Relaxed structures: LiNbO3

Biaxial strain was applied to LiNbO3 in the (0001) plane. Positive strain is tensile. The atoms and the rest of the lattice relaxed, so that the only stress is the imposed one.

LiNbO3 (R3c), relaxed in r2SCAN+rVV10 (our DFT code):
{"group": "R3c", "cell": {"a": 5.116, "c": 13.839}, "sites": [["Li", "6a", 0, 0, 0.5], ["Nb", "6a", 0, 0, 0.2177], ["O", "18b", 0.0428, 0.3444, 0.281]]}

LiNbO3 (R3c), -1% biaxial strain in the (0001) plane, relaxed in r2SCAN (our DFT code):
{"group": "R3c", "cell": {"a": 5.086, "c": 13.966}, "sites": [["Li", "6a", 0, 0, 0.4992], ["Nb", "6a", 0, 0, 0.2824], ["O", "18b", 0.0111, 0.3749, 0.0526]]}

LiNbO3 (R3c), -1% biaxial strain in the (0001) plane, relaxed in PBEsol (VASP):
{"group": "R3c", "cell": {"a": 5.081, "c": 13.896}, "sites": [["Li", "6a", 0, 0, 0.4995], ["Nb", "6a", 0, 0, 0.2834], ["O", "18b", 0.0116, 0.3769, 0.0521]]}

LiNbO3 (R3c), -1% biaxial strain in the (0001) plane, relaxed in r2SCAN+rVV10 (our DFT code):
{"group": "R3c", "cell": {"a": 5.065, "c": 13.923}, "sites": [["Li", "6a", 0, 0, 0.001], ["Nb", "6a", 0, 0, 0.2174], ["O", "18b", 0.0397, 0.3452, 0.2807]]}

LiNbO3 (R3c), -0.5% biaxial strain in the (0001) plane, relaxed in r2SCAN (our DFT code):
{"group": "R3c", "cell": {"a": 5.112, "c": 13.925}, "sites": [["Li", "6a", 0, 0, 0.0004], ["Nb", "6a", 0, 0, 0.2178], ["O", "18b", 0.0432, 0.344, 0.2809]]}

LiNbO3 (R3c), -0.5% biaxial strain in the (0001) plane, relaxed in PBEsol (VASP):
{"group": "R3c", "cell": {"a": 5.107, "c": 13.854}, "sites": [["Li", "6a", 0, 0, 0.5], ["Nb", "6a", 0, 0, 0.2167], ["O", "18b", 0.0452, 0.3445, 0.2813]]}

LiNbO3 (R3c), -0.5% biaxial strain in the (0001) plane, relaxed in r2SCAN+rVV10 (our DFT code):
{"group": "R3c", "cell": {"a": 5.091, "c": 13.88}, "sites": [["Li", "6a", 0, 0, 0.4995], ["Nb", "6a", 0, 0, 0.2824], ["O", "18b", 0.0114, 0.3746, 0.0524]]}

LiNbO3 (R3c), +0.5% biaxial strain in the (0001) plane, relaxed in r2SCAN (our DFT code):
{"group": "R3c", "cell": {"a": 5.163, "c": 13.846}, "sites": [["Li", "6a", 0, 0, 0.4995], ["Nb", "6a", 0, 0, 0.218], ["O", "18b", 0.0465, 0.3432, 0.281]]}

LiNbO3 (R3c), +0.5% biaxial strain in the (0001) plane, relaxed in PBEsol (VASP):
{"group": "R3c", "cell": {"a": 5.158, "c": 13.773}, "sites": [["Li", "6a", 0, 0, 0.001], ["Nb", "6a", 0, 0, 0.283], ["O", "18b", 0.0104, 0.382, 0.0518]]}

LiNbO3 (R3c), +0.5% biaxial strain in the (0001) plane, relaxed in r2SCAN+rVV10 (our DFT code):
{"group": "R3c", "cell": {"a": 5.142, "c": 13.797}, "sites": [["Li", "6a", 0, 0, 0.0005], ["Nb", "6a", 0, 0, 0.2821], ["O", "18b", 0.0106, 0.3777, 0.0522]]}

LiNbO3 (R3c), +1% biaxial strain in the (0001) plane, relaxed in r2SCAN (our DFT code):
{"group": "R3c", "cell": {"a": 5.189, "c": 13.808}, "sites": [["Li", "6a", 0, 0, 0.4992], ["Nb", "6a", 0, 0, 0.2182], ["O", "18b", 0.0482, 0.3428, 0.2811]]}

LiNbO3 (R3c), +1% biaxial strain in the (0001) plane, relaxed in PBEsol (VASP):
{"group": "R3c", "cell": {"a": 5.184, "c": 13.734}, "sites": [["Li", "6a", 0, 0, 0.0014], ["Nb", "6a", 0, 0, 0.2829], ["O", "18b", 0.01, 0.3838, 0.0517]]}

LiNbO3 (R3c), +1% biaxial strain in the (0001) plane, relaxed in r2SCAN+rVV10 (our DFT code):
{"group": "R3c", "cell": {"a": 5.168, "c": 13.757}, "sites": [["Li", "6a", 0, 0, 0.0009], ["Nb", "6a", 0, 0, 0.282], ["O", "18b", 0.0102, 0.3794, 0.0521]]}

LiNbO3 (R3c), +1% biaxial strain in the (0001) plane, other dimensions held, relaxed in r2SCAN (our DFT code):
{"group": "R3c", "cell": {"a": 5.189, "c": 13.886}, "sites": [["Li", "6a", 0, 0, 0.4995], ["Nb", "6a", 0, 0, 0.2182], ["O", "18b", 0.0487, 0.3425, 0.281]]}

LiNbO3 (R3c), +1% biaxial strain in the (0001) plane, other dimensions held, relaxed in PBEsol (VASP):
{"group": "R3c", "cell": {"a": 5.184, "c": 13.814}, "sites": [["Li", "6a", 0, 0, 0.0011], ["Nb", "6a", 0, 0, 0.2829], ["O", "18b", 0.0097, 0.3843, 0.0518]]}

LiNbO3 (R3c), +1% biaxial strain in the (0001) plane, other dimensions held, relaxed in r2SCAN+rVV10 (our DFT code):
{"group": "R3c", "cell": {"a": 5.168, "c": 13.838}, "sites": [["Li", "6a", 0, 0, 0.0007], ["Nb", "6a", 0, 0, 0.282], ["O", "18b", 0.0099, 0.3799, 0.0522]]}
